Relaxed structures: InGa4PAs4

Biaxial strain was applied to InGa4PAs4 in the (0001) plane. Positive strain is tensile. Indices refer to the conventional cell of the ordered crystal (R3m). The atoms and the rest of the lattice relaxed, so that the only stress is the imposed one.

InGa4PAs4 (R3m), relaxed in r2SCAN+D4:
{"group": "R3m", "cell": {"a": 4.019, "c": 49.447}, "sites": [["As", "3a", 0, 0, 0.0459], ["As", "3a", 0, 0, 0.4536], ["As", "3a", 0, 0, 0.6473], ["As", "3a", 0, 0, 0.8526], ["Ga", "3a", 0, 0, 0.2023], ["Ga", "3a", 0, 0, 0.5978], ["Ga", "3a", 0, 0, 0.8032], ["Ga", "3a", 0, 0, 0.9968], ["In", "3a", 0, 0, 0.4006], ["P", "3a", 0, 0, 0.2499]]}

InGa4PAs4 (R3m), -0.75% biaxial strain in the (0001) plane, relaxed in HSE06:
{"group": "R3m", "cell": {"a": 4.014, "c": 49.905}, "sites": [["As", "3a", 0, 0, 0.046], ["As", "3a", 0, 0, 0.4533], ["As", "3a", 0, 0, 0.6473], ["As", "3a", 0, 0, 0.8525], ["Ga", "3a", 0, 0, 0.2024], ["Ga", "3a", 0, 0, 0.5979], ["Ga", "3a", 0, 0, 0.8032], ["Ga", "3a", 0, 0, 0.997], ["In", "3a", 0, 0, 0.4006], ["P", "3a", 0, 0, 0.2499]]}

InGa4PAs4 (R3m), -0.75% biaxial strain in the (0001) plane, relaxed in PBEsol:
{"group": "R3m", "cell": {"a": 3.998, "c": 49.696}, "sites": [["As", "3a", 0, 0, 0.0458], ["As", "3a", 0, 0, 0.4535], ["As", "3a", 0, 0, 0.6472], ["As", "3a", 0, 0, 0.8526], ["Ga", "3a", 0, 0, 0.2024], ["Ga", "3a", 0, 0, 0.5978], ["Ga", "3a", 0, 0, 0.8033], ["Ga", "3a", 0, 0, 0.9969], ["In", "3a", 0, 0, 0.4007], ["P", "3a", 0, 0, 0.2499]]}

InGa4PAs4 (R3m), -0.75% biaxial strain in the (0001) plane, relaxed in r2SCAN:
{"group": "R3m", "cell": {"a": 4.006, "c": 49.802}, "sites": [["As", "3a", 0, 0, 0.0458], ["As", "3a", 0, 0, 0.4535], ["As", "3a", 0, 0, 0.6472], ["As", "3a", 0, 0, 0.8525], ["Ga", "3a", 0, 0, 0.2024], ["Ga", "3a", 0, 0, 0.5979], ["Ga", "3a", 0, 0, 0.8033], ["Ga", "3a", 0, 0, 0.9969], ["In", "3a", 0, 0, 0.4007], ["P", "3a", 0, 0, 0.2498]]}

InGa4PAs4 (R3m), -0.75% biaxial strain in the (0001) plane, relaxed in r2SCAN+D4:
{"group": "R3m", "cell": {"a": 3.989, "c": 49.619}, "sites": [["As", "3a", 0, 0, 0.0457], ["As", "3a", 0, 0, 0.4535], ["As", "3a", 0, 0, 0.6471], ["As", "3a", 0, 0, 0.8526], ["Ga", "3a", 0, 0, 0.2024], ["Ga", "3a", 0, 0, 0.5979], ["Ga", "3a", 0, 0, 0.8034], ["Ga", "3a", 0, 0, 0.9968], ["In", "3a", 0, 0, 0.4007], ["P", "3a", 0, 0, 0.2499]]}

InGa4PAs4 (R3m), +0.75% biaxial strain in the (0001) plane, relaxed in HSE06:
{"group": "R3m", "cell": {"a": 4.075, "c": 49.57}, "sites": [["As", "3a", 0, 0, 0.1474], ["As", "3a", 0, 0, 0.3525], ["As", "3a", 0, 0, 0.5465], ["As", "3a", 0, 0, 0.9537], ["Ga", "3a", 0, 0, 0.0031], ["Ga", "3a", 0, 0, 0.197], ["Ga", "3a", 0, 0, 0.4022], ["Ga", "3a", 0, 0, 0.7979], ["In", "3a", 0, 0, 0.5997], ["P", "3a", 0, 0, 0.75]]}

InGa4PAs4 (R3m), +0.75% biaxial strain in the (0001) plane, relaxed in PBEsol:
{"group": "R3m", "cell": {"a": 4.058, "c": 49.337}, "sites": [["As", "3a", 0, 0, 0.0462], ["As", "3a", 0, 0, 0.4536], ["As", "3a", 0, 0, 0.6474], ["As", "3a", 0, 0, 0.8527], ["Ga", "3a", 0, 0, 0.2022], ["Ga", "3a", 0, 0, 0.5977], ["Ga", "3a", 0, 0, 0.803], ["Ga", "3a", 0, 0, 0.9968], ["In", "3a", 0, 0, 0.4004], ["P", "3a", 0, 0, 0.25]]}

InGa4PAs4 (R3m), +0.75% biaxial strain in the (0001) plane, relaxed in r2SCAN:
{"group": "R3m", "cell": {"a": 4.066, "c": 49.467}, "sites": [["As", "3a", 0, 0, 0.1473], ["As", "3a", 0, 0, 0.3526], ["As", "3a", 0, 0, 0.5464], ["As", "3a", 0, 0, 0.9539], ["Ga", "3a", 0, 0, 0.0032], ["Ga", "3a", 0, 0, 0.1969], ["Ga", "3a", 0, 0, 0.4022], ["Ga", "3a", 0, 0, 0.7978], ["In", "3a", 0, 0, 0.5997], ["P", "3a", 0, 0, 0.75]]}

InGa4PAs4 (R3m), +0.75% biaxial strain in the (0001) plane, relaxed in r2SCAN+D4:
{"group": "R3m", "cell": {"a": 4.05, "c": 49.278}, "sites": [["As", "3a", 0, 0, 0.1473], ["As", "3a", 0, 0, 0.3526], ["As", "3a", 0, 0, 0.5464], ["As", "3a", 0, 0, 0.9539], ["Ga", "3a", 0, 0, 0.0033], ["Ga", "3a", 0, 0, 0.1969], ["Ga", "3a", 0, 0, 0.4023], ["Ga", "3a", 0, 0, 0.7978], ["In", "3a", 0, 0, 0.5996], ["P", "3a", 0, 0, 0.75]]}

InGa4PAs4 (R3m), +1.5% biaxial strain in the (0001) plane, relaxed in HSE06:
{"group": "R3m", "cell": {"a": 4.105, "c": 49.409}, "sites": [["As", "3a", 0, 0, 0.0464], ["As", "3a", 0, 0, 0.4535], ["As", "3a", 0, 0, 0.6476], ["As", "3a", 0, 0, 0.8527], ["Ga", "3a", 0, 0, 0.202], ["Ga", "3a", 0, 0, 0.5977], ["Ga", "3a", 0, 0, 0.8029], ["Ga", "3a", 0, 0, 0.9969], ["In", "3a", 0, 0, 0.4001], ["P", "3a", 0, 0, 0.2501]]}

InGa4PAs4 (R3m), +1.5% biaxial strain in the (0001) plane, relaxed in PBEsol:
{"group": "R3m", "cell": {"a": 4.088, "c": 49.163}, "sites": [["As", "3a", 0, 0, 0.1472], ["As", "3a", 0, 0, 0.3524], ["As", "3a", 0, 0, 0.5463], ["As", "3a", 0, 0, 0.9537], ["Ga", "3a", 0, 0, 0.0033], ["Ga", "3a", 0, 0, 0.1971], ["Ga", "3a", 0, 0, 0.4024], ["Ga", "3a", 0, 0, 0.7979], ["In", "3a", 0, 0, 0.5998], ["P", "3a", 0, 0, 0.7499]]}

InGa4PAs4 (R3m), +1.5% biaxial strain in the (0001) plane, relaxed in r2SCAN:
{"group": "R3m", "cell": {"a": 4.096, "c": 49.306}, "sites": [["As", "3a", 0, 0, 0.0463], ["As", "3a", 0, 0, 0.4537], ["As", "3a", 0, 0, 0.6476], ["As", "3a", 0, 0, 0.8527], ["Ga", "3a", 0, 0, 0.2021], ["Ga", "3a", 0, 0, 0.5977], ["Ga", "3a", 0, 0, 0.803], ["Ga", "3a", 0, 0, 0.9968], ["In", "3a", 0, 0, 0.4002], ["P", "3a", 0, 0, 0.2501]]}

InGa4PAs4 (R3m), +1.5% biaxial strain in the (0001) plane, relaxed in r2SCAN+D4:
{"group": "R3m", "cell": {"a": 4.08, "c": 49.113}, "sites": [["As", "3a", 0, 0, 0.0462], ["As", "3a", 0, 0, 0.4537], ["As", "3a", 0, 0, 0.6475], ["As", "3a", 0, 0, 0.8528], ["Ga", "3a", 0, 0, 0.2021], ["Ga", "3a", 0, 0, 0.5977], ["Ga", "3a", 0, 0, 0.803], ["Ga", "3a", 0, 0, 0.9967], ["In", "3a", 0, 0, 0.4002], ["P", "3a", 0, 0, 0.2501]]}

InGa4PAs4 (R3m), +1.5% biaxial strain in the (0001) plane, other dimensions held, relaxed in HSE06:
{"group": "R3m", "cell": {"a": 4.105, "c": 49.736}, "sites": [["As", "3a", 0, 0, 0.0464], ["As", "3a", 0, 0, 0.4534], ["As", "3a", 0, 0, 0.6476], ["As", "3a", 0, 0, 0.8526], ["Ga", "3a", 0, 0, 0.2021], ["Ga", "3a", 0, 0, 0.5978], ["Ga", "3a", 0, 0, 0.8029], ["Ga", "3a", 0, 0, 0.9969], ["In", "3a", 0, 0, 0.4002], ["P", "3a", 0, 0, 0.25]]}

InGa4PAs4 (R3m), +1.5% biaxial strain in the (0001) plane, other dimensions held, relaxed in PBEsol:
{"group": "R3m", "cell": {"a": 4.088, "c": 49.514}, "sites": [["As", "3a", 0, 0, 0.1473], ["As", "3a", 0, 0, 0.3525], ["As", "3a", 0, 0, 0.5464], ["As", "3a", 0, 0, 0.9537], ["Ga", "3a", 0, 0, 0.0032], ["Ga", "3a", 0, 0, 0.197], ["Ga", "3a", 0, 0, 0.4023], ["Ga", "3a", 0, 0, 0.7979], ["In", "3a", 0, 0, 0.5997], ["P", "3a", 0, 0, 0.75]]}

InGa4PAs4 (R3m), +1.5% biaxial strain in the (0001) plane, other dimensions held, relaxed in r2SCAN:
{"group": "R3m", "cell": {"a": 4.096, "c": 49.633}, "sites": [["As", "3a", 0, 0, 0.0462], ["As", "3a", 0, 0, 0.4536], ["As", "3a", 0, 0, 0.6475], ["As", "3a", 0, 0, 0.8527], ["Ga", "3a", 0, 0, 0.2021], ["Ga", "3a", 0, 0, 0.5978], ["Ga", "3a", 0, 0, 0.803], ["Ga", "3a", 0, 0, 0.9968], ["In", "3a", 0, 0, 0.4002], ["P", "3a", 0, 0, 0.25]]}

InGa4PAs4 (R3m), +1.5% biaxial strain in the (0001) plane, other dimensions held, relaxed in r2SCAN+D4:
{"group": "R3m", "cell": {"a": 4.08, "c": 49.449}, "sites": [["As", "3a", 0, 0, 0.0462], ["As", "3a", 0, 0, 0.4536], ["As", "3a", 0, 0, 0.6475], ["As", "3a", 0, 0, 0.8527], ["Ga", "3a", 0, 0, 0.2021], ["Ga", "3a", 0, 0, 0.5978], ["Ga", "3a", 0, 0, 0.803], ["Ga", "3a", 0, 0, 0.9968], ["In", "3a", 0, 0, 0.4003], ["P", "3a", 0, 0, 0.25]]}
